Relaxed structures: Cd3SSeTe

In Cd3SSeTe, every Cd atom was replaced by Mg, Zn or Hg. Each began in the structure of Cd3SSeTe, and the atoms and the lattice relaxed within its symmetry.

Cd3SSeTe (Cm), relaxed in r2SCAN (our DFT code):
{"group": "Cm", "cell": {"a": 14.517, "b": 4.381, "c": 6.161, "beta": 115.09}, "sites": [["Cd", "2a", 0.0053, 0, 0.0358], ["Cd", "2a", 0.1743, 0.5, 0.6497], ["Cd", "2a", 0.3205, 0, 0.3156], ["S", "2a", 0.1689, 0, 0.422], ["Se", "2a", 0.3304, 0.5, 0.0799], ["Te", "2a", 0.0007, 0.5, 0.7471]]}

Cd3SSeTe (Cm), relaxed in mBEEF (VASP):
{"group": "Cm", "cell": {"a": 14.576, "b": 4.396, "c": 6.199, "beta": 115.14}, "sites": [["Cd", "2a", 0.1785, 0.5, 0.6821], ["Cd", "2a", 0.3266, 0, 0.3487], ["Cd", "2a", 0.4948, 0.5, 0.9679], ["S", "2a", 0.3314, 0.5, 0.5792], ["Se", "2a", 0.1693, 0, 0.9199], ["Te", "2a", 0.4993, 0, 0.2523]]}

Cd3SSeTe (Cm), relaxed in HSE06 (our DFT code):
{"group": "Cm", "cell": {"a": 14.534, "b": 4.381, "c": 6.18, "beta": 115.14}, "sites": [["Cd", "2a", 0.1794, 0.5, 0.684], ["Cd", "2a", 0.3258, 0, 0.3498], ["Cd", "2a", 0.4947, 0.5, 0.9649], ["S", "2a", 0.3312, 0.5, 0.5785], ["Se", "2a", 0.1695, 0, 0.92], ["Te", "2a", 0.4993, 0, 0.2528]]}

Cd3SSeTe (Cm), relaxed in HISS+SOC (our DFT code):
{"group": "Cm", "cell": {"a": 14.45, "b": 4.355, "c": 6.143, "beta": 115.14}, "sites": [["Cd", "2a", 0.0052, 0, 0.0355], ["Cd", "2a", 0.1742, 0.5, 0.6497], ["Cd", "2a", 0.3206, 0, 0.316], ["S", "2a", 0.1688, 0, 0.4215], ["Se", "2a", 0.3304, 0.5, 0.0799], ["Te", "2a", 0.0008, 0.5, 0.7473]]}

Cd3SSeTe (Cm), relaxed in LDA (CP2K):
{"group": "Cm", "cell": {"a": 14.293, "b": 4.315, "c": 6.071, "beta": 115.11}, "sites": [["Cd", "2a", 0.0052, 0, 0.035], ["Cd", "2a", 0.1743, 0.5, 0.6506], ["Cd", "2a", 0.3206, 0, 0.3153], ["S", "2a", 0.1688, 0, 0.4223], ["Se", "2a", 0.3306, 0.5, 0.0801], ["Te", "2a", 0.0006, 0.5, 0.7467]]}

Mg3SSeTe (Cm), relaxed in mBEEF (VASP):
{"group": "Cm", "cell": {"a": 14.109, "b": 4.25, "c": 5.99, "beta": 115.11}, "sites": [["Mg", "2a", 0.0054, 0, 0.042], ["Mg", "2a", 0.1762, 0.5, 0.6479], ["Mg", "2a", 0.3184, 0, 0.3118], ["S", "2a", 0.1693, 0, 0.4216], ["Se", "2a", 0.3297, 0.5, 0.0796], ["Te", "2a", 0.001, 0.5, 0.7471]]}

Mg3SSeTe (Cm), relaxed in HSE06 (our DFT code):
{"group": "Cm", "cell": {"a": 14.135, "b": 4.259, "c": 5.993, "beta": 115.08}, "sites": [["Mg", "2a", 0.0055, 0, 0.9684], ["Mg", "2a", 0.1764, 0.5, 0.7055], ["Mg", "2a", 0.3181, 0, 0.3246], ["S", "2a", 0.1693, 0, 0.9165], ["Se", "2a", 0.3297, 0.5, 0.5796], ["Te", "2a", 0.001, 0.5, 0.2554]]}

Mg3SSeTe (Cm), relaxed in HISS+SOC (our DFT code):
{"group": "Cm", "cell": {"a": 14.104, "b": 4.249, "c": 5.979, "beta": 115.08}, "sites": [["Mg", "2a", 0.0055, 0, 0.968], ["Mg", "2a", 0.1765, 0.5, 0.7058], ["Mg", "2a", 0.318, 0, 0.3247], ["S", "2a", 0.1694, 0, 0.9166], ["Se", "2a", 0.3296, 0.5, 0.5796], ["Te", "2a", 0.001, 0.5, 0.2553]]}

Zn3SSeTe (Cm), relaxed in HSE06 (our DFT code):
{"group": "Cm", "cell": {"a": 13.5, "b": 4.075, "c": 5.74, "beta": 115.13}, "sites": [["S", "2a", 0.1689, 0, 0.4209], ["Se", "2a", 0.3304, 0.5, 0.0796], ["Te", "2a", 0.0007, 0.5, 0.7481], ["Zn", "2a", 0.0061, 0, 0.0381], ["Zn", "2a", 0.1748, 0.5, 0.649], ["Zn", "2a", 0.3192, 0, 0.3143]]}

Zn3SSeTe (Cm), relaxed in HISS+SOC (our DFT code):
{"group": "Cm", "cell": {"a": 13.416, "b": 4.048, "c": 5.705, "beta": 115.14}, "sites": [["S", "2a", 0.1689, 0, 0.4207], ["Se", "2a", 0.3303, 0.5, 0.0795], ["Te", "2a", 0.0007, 0.5, 0.7482], ["Zn", "2a", 0.006, 0, 0.0385], ["Zn", "2a", 0.1748, 0.5, 0.6487], ["Zn", "2a", 0.3192, 0, 0.3143]]}

Hg3SSeTe (Cm), relaxed in PBEsol (our DFT code):
{"group": "Cm", "cell": {"a": 14.478, "b": 4.366, "c": 6.152, "beta": 115.05}, "sites": [["Hg", "2a", 0.0067, 0, 0.0351], ["Hg", "2a", 0.1723, 0.5, 0.6508], ["Hg", "2a", 0.3212, 0, 0.3166], ["S", "2a", 0.1689, 0, 0.422], ["Se", "2a", 0.331, 0.5, 0.0788], ["Te", "2a", 0.4999, 0, 0.7467]]}

Hg3SSeTe (Cm), relaxed in mBEEF (VASP):
{"group": "Cm", "cell": {"a": 14.586, "b": 4.405, "c": 6.205, "beta": 115.09}, "sites": [["Hg", "2a", 0.0062, 0, 0.0275], ["Hg", "2a", 0.1704, 0.5, 0.6548], ["Hg", "2a", 0.3238, 0, 0.321], ["S", "2a", 0.1684, 0, 0.4196], ["Se", "2a", 0.3314, 0.5, 0.0792], ["Te", "2a", 0.4998, 0, 0.7478]]}

Hg3SSeTe (Cm), relaxed in HSE06 (our DFT code):
{"group": "Cm", "cell": {"a": 14.591, "b": 4.4, "c": 6.209, "beta": 115.09}, "sites": [["Hg", "2a", 0.0065, 0, 0.0336], ["Hg", "2a", 0.1725, 0.5, 0.6523], ["Hg", "2a", 0.3212, 0, 0.3167], ["S", "2a", 0.1687, 0, 0.4213], ["Se", "2a", 0.3311, 0.5, 0.0792], ["Te", "2a", 0.5, 0, 0.7469]]}

Hg3SSeTe (Cm), relaxed in HISS+SOC (our DFT code):
{"group": "Cm", "cell": {"a": 14.421, "b": 4.366, "c": 6.12, "beta": 115.04}, "sites": [["Hg", "2a", 0.0064, 0, 0.0329], ["Hg", "2a", 0.1724, 0.5, 0.6516], ["Hg", "2a", 0.3214, 0, 0.317], ["S", "2a", 0.1688, 0, 0.4216], ["Se", "2a", 0.331, 0.5, 0.0795], ["Te", "2a", 0.0001, 0.5, 0.7474]]}

Hg3SSeTe (Cm), relaxed in LDA (CP2K):
{"group": "Cm", "cell": {"a": 14.376, "b": 4.336, "c": 6.103, "beta": 115.03}, "sites": [["Hg", "2a", 0.0064, 0, 0.0363], ["Hg", "2a", 0.1731, 0.5, 0.6504], ["Hg", "2a", 0.3207, 0, 0.3157], ["S", "2a", 0.1689, 0, 0.4224], ["Se", "2a", 0.3309, 0.5, 0.0789], ["Te", "2a", 0, 0.5, 0.7463]]}

Hg3SSeTe (Cm), held on the lattice of Cd3SSeTe, relaxed in r2SCAN (our DFT code):
{"group": "Cm", "cell": {"a": 14.518, "b": 4.381, "c": 6.161, "beta": 115.09}, "sites": [["Hg", "2a", 0.0068, 0, 0.0354], ["Hg", "2a", 0.1722, 0.5, 0.6509], ["Hg", "2a", 0.3209, 0, 0.3154], ["S", "2a", 0.1692, 0, 0.4229], ["Se", "2a", 0.3311, 0.5, 0.0788], ["Te", "2a", 0.4999, 0, 0.7466]]}

Hg3SSeTe (Cm), held on the lattice of Cd3SSeTe, relaxed in PBEsol (our DFT code):
{"group": "Cm", "cell": {"a": 14.379, "b": 4.337, "c": 6.108, "beta": 115.11}, "sites": [["Hg", "2a", 0.0066, 0, 0.0356], ["Hg", "2a", 0.1723, 0.5, 0.65], ["Hg", "2a", 0.321, 0, 0.3162], ["S", "2a", 0.1691, 0, 0.4227], ["Se", "2a", 0.331, 0.5, 0.0788], ["Te", "2a", 0.5, 0, 0.7467]]}

Hg3SSeTe (Cm), held on the lattice of Cd3SSeTe, relaxed in mBEEF (VASP):
{"group": "Cm", "cell": {"a": 14.576, "b": 4.396, "c": 6.199, "beta": 115.14}, "sites": [["Hg", "2a", 0.006, 0, 0.0275], ["Hg", "2a", 0.1704, 0.5, 0.6546], ["Hg", "2a", 0.3239, 0, 0.3214], ["S", "2a", 0.1684, 0, 0.4195], ["Se", "2a", 0.3314, 0.5, 0.0792], ["Te", "2a", 0.4999, 0, 0.7478]]}

Hg3SSeTe (Cm), held on the lattice of Cd3SSeTe, relaxed in HSE06 (our DFT code):
{"group": "Cm", "cell": {"a": 14.534, "b": 4.381, "c": 6.18, "beta": 115.14}, "sites": [["Hg", "2a", 0.0064, 0, 0.0338], ["Hg", "2a", 0.1724, 0.5, 0.6518], ["Hg", "2a", 0.3212, 0, 0.3166], ["S", "2a", 0.1689, 0, 0.4217], ["Se", "2a", 0.3311, 0.5, 0.0792], ["Te", "2a", 0, 0.5, 0.7469]]}

Hg3SSeTe (Cm), held on the lattice of Cd3SSeTe, relaxed in HISS+SOC (our DFT code):
{"group": "Cm", "cell": {"a": 14.45, "b": 4.355, "c": 6.143, "beta": 115.14}, "sites": [["Hg", "2a", 0.1786, 0.5, 0.6823], ["Hg", "2a", 0.3275, 0, 0.3481], ["Hg", "2a", 0.4938, 0.5, 0.967], ["S", "2a", 0.3313, 0.5, 0.5789], ["Se", "2a", 0.169, 0, 0.9207], ["Te", "2a", 0.4998, 0, 0.2529]]}
